Relaxed structures from a DFT study of As on O's site in In2O3 (Ia-3)

They can include metastable forms and reference structures, such as a clean host or a free molecule. Learned potentials proposed many of the starting structures, and made any amorphous part.

A periodic cell (AsIn32O47, charge -1), relaxed in DD-RSH-CAM:
80
Lattice="0 0 -10.1568 0 10.1568 0 10.1568 0 0" pbc="T T T"
In 7.572 2.167 -10.122
In 2.536 2.901 -10.11
In 10.146 5.136 -10.113
In 0 10.137 -10.13
O 3.71 1.353 -9.192
O 6.477 3.735 -9.18
O 1.422 6.427 -9.175
O 8.725 8.8 -9.186
O 6.401 0.954 -8.75
O 9.153 1.416 -8.826
O 0.939 3.693 -8.811
O 6.048 6.489 -8.816
O 4.113 8.732 -8.839
O 1.347 9.117 -8.754
O 3.734 4.116 -8.741
O 8.794 6.069 -8.726
In 5.103 2.549 -7.985
In 0.003 7.602 -7.971
In 2.901 10.137 -7.671
In 2.189 5.098 -7.634
In 7.28 5.069 -7.61
In 7.93 10.155 -7.65
In 0.01 2.514 -7.3
In 5.075 7.617 -7.284
O 1.356 0.95 -6.702
O 4.18 1.409 -6.471
O 8.831 4.096 -6.502
O 3.749 6.054 -6.511
O 9.131 8.678 -6.472
O 6.422 9.162 -6.503
O 6.069 3.666 -6.431
O 0.967 6.498 -6.431
O 8.671 1.328 -6.164
O 1.467 3.781 -6.149
O 6.498 6.417 -6.065
O 3.678 8.808 -6.082
In 2.735 2.299 -5.249
In 10.116 10.003 -5.231
In 7.665 2.872 -5.07
In 0.015 5.044 -5.072
In 5.112 5.096 -5.076
In 2.554 7.236 -5.1
In 7.595 7.938 -5.066
In 5.12 10.142 -5.08
O 1.397 8.676 -4.167
O 6.583 1.337 -4.103
O 3.744 3.775 -4.135
O 8.75 6.44 -4.129
As 0.859 1.622 -3.791
O 3.905 0.948 -3.672
O 9.085 3.783 -3.705
O 6.405 4.113 -3.657
O 1.356 5.977 -3.666
O 4.108 6.498 -3.734
O 6.047 8.717 -3.732
O 8.769 9.112 -3.666
In 5.109 2.534 -2.895
In 0.008 7.599 -2.905
In 7.933 5.127 -2.562
In 2.881 5.045 -2.546
In 2.246 10.115 -2.53
In 7.301 10.156 -2.548
In 5.073 7.613 -2.203
In 10.059 2.658 -1.879
O 4.1 3.664 -1.354
O 6.413 6.059 -1.415
O 3.73 9.165 -1.417
O 8.742 0.948 -1.315
O 6.038 1.415 -1.344
O 1.351 4.194 -1.305
O 9.162 6.507 -1.344
O 0.982 8.699 -1.342
O 3.668 6.422 -0.979
O 6.48 8.807 -0.981
O 8.666 3.792 -0.863
O 1.382 1.367 -0.739
In 5.074 0.001 -0.025
In 5.07 5.079 -0.01
In 7.603 7.281 -0.005
In 2.532 7.943 -0.013

A periodic cell (AsIn32O47, net moment 1 μB), relaxed in DD-RSH-CAM:
80
Lattice="0 0 -10.1568 0 10.1568 0 10.1568 0 0" pbc="T T T"
In 7.611 7.262 -10.155
In 7.556 2.147 -10.127
In 2.631 2.895 -10.111
In 0.024 5.144 -10.12
In 2.577 7.916 -10.116
In 10.154 10.037 -10.092
In 5.092 10.127 -10.141
O 3.704 1.34 -9.159
O 6.492 3.716 -9.193
O 1.435 6.426 -9.148
O 8.72 8.773 -9.143
O 9.2 1.403 -8.862
O 0.969 3.633 -8.879
O 6.057 6.489 -8.814
O 4.107 8.738 -8.789
O 6.407 0.95 -8.736
O 3.77 4.118 -8.736
O 8.822 6.064 -8.744
O 1.353 9.129 -8.714
In 5.096 2.538 -7.965
In 10.15 7.617 -7.938
In 2.249 5.126 -7.654
In 7.275 5.083 -7.646
In 7.914 10.124 -7.639
In 2.876 10.155 -7.618
In 0.002 2.534 -7.35
In 5.083 7.619 -7.268
O 1.345 0.985 -6.566
O 8.817 4.107 -6.585
O 6.031 3.69 -6.45
O 3.755 6.086 -6.488
O 6.398 9.164 -6.478
O 4.143 1.429 -6.418
O 1.008 6.584 -6.418
O 9.139 8.704 -6.41
O 8.633 1.338 -6.197
O 1.458 3.835 -6.204
O 6.516 6.417 -6.054
O 3.646 8.833 -6.038
In 2.649 2.336 -5.226
In 7.545 2.842 -5.205
In 0.009 5.154 -5.218
In 10.068 10.109 -5.159
In 5.119 5.119 -5.069
In 2.557 7.309 -5.058
In 7.583 7.933 -5.051
In 5.045 10.14 -5.055
O 6.453 1.332 -4.113
O 9.306 3.51 -4.057
O 3.769 3.769 -4.126
O 8.747 6.341 -4.107
O 1.403 8.906 -4.063
As 0.4 2.181 -3.921
O 3.596 0.998 -3.654
O 6.532 4.078 -3.687
O 1.349 6.062 -3.689
O 4.107 6.503 -3.722
O 6.021 8.737 -3.719
O 8.769 9.096 -3.646
In 5.091 2.534 -2.89
In 0.003 7.601 -2.884
In 2.878 5.066 -2.546
In 7.962 5.087 -2.534
In 7.275 10.134 -2.529
In 2.284 10.044 -2.446
In 5.099 7.586 -2.184
In 0.037 2.482 -1.552
O 6.031 1.386 -1.359
O 4.127 3.655 -1.365
O 6.432 6.035 -1.421
O 3.782 9.125 -1.375
O 8.759 0.865 -1.264
O 1.402 4.163 -1.286
O 9.185 6.486 -1.35
O 1.005 8.673 -1.319
O 8.686 3.758 -0.962
O 3.674 6.399 -0.966
O 6.504 8.789 -0.962
O 1.543 1.21 -0.853
In 5.095 5.074 -0.012

A periodic cell (AsIn32O47, charge +5), relaxed in HSE06:
80
Lattice="0 0 -10.1568 0 10.1568 0 10.1568 0 0" pbc="T T T"
In 5.109 10.14 -10.154
In 7.604 2.176 -10.084
In 2.579 7.906 -10.147
In 10.145 10.154 -10.07
O 3.706 1.38 -9.3
O 6.51 3.709 -9.182
O 1.428 6.428 -9.207
O 8.732 8.73 -9.23
O 1.01 3.662 -8.854
O 6.096 6.429 -8.859
O 8.804 5.918 -8.752
O 4.107 8.705 -8.778
O 6.419 0.918 -8.722
O 3.762 4.103 -8.742
O 9.159 1.339 -8.569
O 1.264 9.23 -8.506
In 10.06 7.44 -8.075
In 5.137 2.57 -7.998
In 3.071 0.104 -7.777
In 2.247 5.107 -7.672
In 7.881 9.989 -7.703
In 7.308 4.989 -7.617
In 5.176 7.519 -7.382
In 0.083 2.622 -7.287
O 1.544 1.217 -6.651
O 3.83 6.082 -6.571
O 4.264 1.366 -6.475
O 9.134 8.666 -6.486
O 6.313 9.135 -6.488
O 6.1 3.616 -6.402
O 8.846 3.987 -6.438
O 0.971 6.581 -6.413
In 0.864 9.477 -6.189
O 6.582 6.39 -6.085
O 1.484 3.86 -6.03
O 3.018 8.99 -5.907
O 9.117 1.14 -5.465
In 2.782 2.357 -5.299
In 5.195 5.081 -5.081
In 0.01 5.155 -5.065
In 2.682 7.095 -5.133
In 7.567 7.957 -5.074
In 5.052 0.018 -5.031
In 7.643 2.892 -5.015
O 6.486 1.35 -4.088
O 3.717 3.804 -4.142
O 8.774 6.548 -4.064
O 0.974 9.807 -4.093
As 9.66 0.63 -3.897
O 4.18 6.483 -3.766
O 3.587 1.081 -3.711
O 9.285 3.731 -3.696
O 6.014 8.758 -3.743
O 6.489 4.104 -3.649
O 1.392 6.305 -3.645
O 8.731 9.322 -3.531
In 5.091 2.604 -2.874
In 10.12 7.613 -2.747
In 2.895 5.117 -2.546
In 7.973 5.092 -2.523
In 7.099 0.019 -2.404
In 2.339 0.061 -2.379
In 5.099 7.57 -2.192
In 10.06 2.638 -2.038
O 1.341 4.145 -1.468
O 6.425 6.028 -1.45
O 4.09 3.689 -1.378
O 3.775 9.156 -1.389
O 5.988 1.458 -1.317
O 9.188 6.479 -1.302
O 1.028 8.775 -1.342
O 8.75 0.931 -1.246
O 1.371 1.388 -1.056
O 3.674 6.416 -0.985
O 8.688 3.74 -0.911
O 6.466 8.771 -0.945
In 2.569 2.935 -0.041
In 0.013 5.049 -0.01
In 5.1 5.046 -0.031
In 7.592 7.208 -0.027

A periodic cell (AsIn32O47, charge +5), relaxed in DD-RSH-CAM:
80
Lattice="0 0 -10.1568 0 10.1568 0 10.1568 0 0" pbc="T T T"
In 7.597 2.178 -10.085
In 2.585 7.903 -10.146
In 10.138 10.154 -10.071
O 3.712 1.382 -9.288
O 6.507 3.706 -9.176
O 1.426 6.429 -9.207
O 8.737 8.72 -9.237
O 6.104 6.425 -8.86
O 1.016 3.668 -8.848
O 3.764 4.102 -8.753
O 8.807 5.926 -8.754
O 4.109 8.71 -8.774
O 6.423 0.918 -8.737
O 9.166 1.327 -8.558
O 1.265 9.222 -8.495
In 10.066 7.44 -8.074
In 5.143 2.57 -7.997
In 3.072 0.105 -7.777
In 2.248 5.103 -7.679
In 7.878 9.975 -7.727
In 7.315 4.989 -7.617
In 5.182 7.513 -7.386
In 0.095 2.617 -7.285
O 1.55 1.211 -6.646
O 3.83 6.082 -6.575
O 4.265 1.365 -6.478
O 9.143 8.686 -6.502
O 6.32 9.13 -6.491
O 6.111 3.628 -6.405
O 8.854 3.979 -6.435
O 0.973 6.569 -6.414
In 0.879 9.474 -6.196
O 6.579 6.395 -6.088
O 1.492 3.856 -6.042
O 3.012 8.977 -5.918
O 9.122 1.172 -5.411
In 2.792 2.36 -5.305
In 5.2 5.083 -5.082
In 0.01 5.153 -5.069
In 2.68 7.077 -5.142
In 7.571 7.966 -5.082
In 5.053 0.023 -5.031
In 7.646 2.903 -5.002
O 6.462 1.366 -4.083
O 3.733 3.797 -4.146
O 8.782 6.571 -4.064
O 0.945 9.797 -4.108
As 9.668 0.623 -3.888
O 4.171 6.473 -3.766
O 3.569 1.072 -3.717
O 9.272 3.761 -3.683
O 6.489 4.11 -3.651
O 1.396 6.288 -3.65
O 6.013 8.767 -3.745
O 8.716 9.364 -3.526
In 5.087 2.605 -2.876
In 10.129 7.589 -2.741
In 2.898 5.113 -2.54
In 7.97 5.095 -2.519
In 7.089 0.028 -2.406
In 2.33 0.06 -2.374
In 5.096 7.573 -2.198
In 10.053 2.629 -2.04
O 1.342 4.134 -1.455
O 4.088 3.695 -1.381
O 6.425 6.034 -1.445
O 3.762 9.157 -1.377
O 5.979 1.452 -1.322
O 9.181 6.466 -1.303
O 1.022 8.773 -1.35
O 8.736 0.936 -1.222
O 1.371 1.383 -1.05
O 3.681 6.42 -0.991
O 6.455 8.771 -0.955
O 8.697 3.734 -0.91
In 2.57 2.932 -0.038
In 0.011 5.042 -0.005
In 5.101 5.048 -0.031
In 7.589 7.208 -0.033
In 5.103 10.141 -0.001
